Relaxed structures: TaNbN2

One point defect at a time was put into TaNbN2: N vacancy; Nb-on-Ta antisite. The perfect cell has 48 atoms. Its lattice was held, and the atoms relaxed.

A neutral N vacancy in TaNbN2 (P-6m2), 48-atom cell, relaxed in r2SCAN:
{"group": "R3", "cell": {"a": 10.252, "c": 16.808}, "sites": [["N", "3a", 0, 0, 0.2486], ["N", "3a", 0, 0, 0.4153], ["N", "3a", 0, 0, 0.584], ["N", "3a", 0, 0, 0.7498], ["N", "3a", 0, 0, 0.9186], ["N", "9b", 0.0001, 0.5, 0.0826], ["N", "9b", 0.0004, 0.4996, 0.2508], ["N", "9b", 0.0005, 0.5003, 0.5842], ["N", "9b", 0.0032, 0.5017, 0.4162], ["N", "9b", 0.1667, 0.8325, 0.2509], ["N", "9b", 0.1675, 0.831, 0.0826], ["Nb", "9b", 0.0002, 0.1693, 0.1643], ["Nb", "9b", 0.0003, 0.1665, 0.4999], ["Nb", "9b", 0.001, 0.667, 0.8336], ["Nb", "9b", 0.1664, 0.0005, 0.834], ["Ta", "9b", 0.0005, 0.3326, 0], ["Ta", "9b", 0.0006, 0.8341, 0.3326], ["Ta", "9b", 0.1651, 0.6668, 0.6685], ["Ta", "9b", 0.1667, 0.1663, 0.6668]]}

A neutral N vacancy in TaNbN2 (P-6m2), 48-atom cell, relaxed in PBEsol:
{"group": "R3", "cell": {"a": 10.225, "c": 16.6}, "sites": [["N", "3a", 0, 0, 0.2481], ["N", "3a", 0, 0, 0.4153], ["N", "3a", 0, 0, 0.5839], ["N", "3a", 0, 0, 0.75], ["N", "3a", 0, 0, 0.9189], ["N", "9b", 0.0001, 0.5, 0.0828], ["N", "9b", 0.0004, 0.5003, 0.5841], ["N", "9b", 0.0007, 0.4999, 0.2505], ["N", "9b", 0.0033, 0.5017, 0.4164], ["N", "9b", 0.167, 0.8324, 0.2509], ["N", "9b", 0.1675, 0.8308, 0.0827], ["Nb", "9b", 0.0002, 0.1692, 0.1642], ["Nb", "9b", 0.0003, 0.1666, 0.4998], ["Nb", "9b", 0.0012, 0.667, 0.8336], ["Nb", "9b", 0.1665, 0.0006, 0.8341], ["Ta", "9b", 0.0005, 0.3324, 0], ["Ta", "9b", 0.0007, 0.834, 0.3324], ["Ta", "9b", 0.1654, 0.6668, 0.6686], ["Ta", "9b", 0.1668, 0.1664, 0.6668]]}

A neutral Nb-on-Ta antisite in TaNbN2 (P-6m2), 48-atom cell, relaxed in r2SCAN:
{"group": "R32", "cell": {"a": 10.252, "c": 16.808}, "sites": [["N", "18f", 0, 0.1666, 0.416], ["N", "18f", 0.0001, 0.1683, 0.083], ["N", "18f", 0.0001, 0.6668, 0.9174], ["N", "18f", 0.0001, 0.1667, 0.2506], ["Nb", "3a", 0, 0, 0], ["Nb", "9e", 0, 0.333, 0.5], ["Nb", "9e", 0, 0.8333, 0.5], ["Nb", "18f", 0.0001, 0.8334, 0.8336], ["Ta", "6c", 0, 0, 0.3333], ["Ta", "9d", 0, 0.5002, 0], ["Ta", "18f", 0, 0.4996, 0.6666]]}

A neutral Nb-on-Ta antisite in TaNbN2 (P-6m2), 48-atom cell, relaxed in PBEsol:
{"group": "R32", "cell": {"a": 10.225, "c": 16.6}, "sites": [["N", "18f", 0, 0.1666, 0.9161], ["N", "18f", 0, 0.6666, 0.0839], ["N", "18f", 0.0001, 0.1679, 0.583], ["N", "18f", 0.0001, 0.1667, 0.7504], ["Nb", "3b", 0, 0, 0.5], ["Nb", "9d", 0, 0.3331, 0], ["Nb", "9d", 0, 0.8333, 0], ["Nb", "18f", 0.0001, 0.8334, 0.3336], ["Ta", "6c", 0, 0, 0.1667], ["Ta", "9e", 0, 0.5002, 0.5], ["Ta", "18f", 0.0001, 0.4997, 0.1666]]}
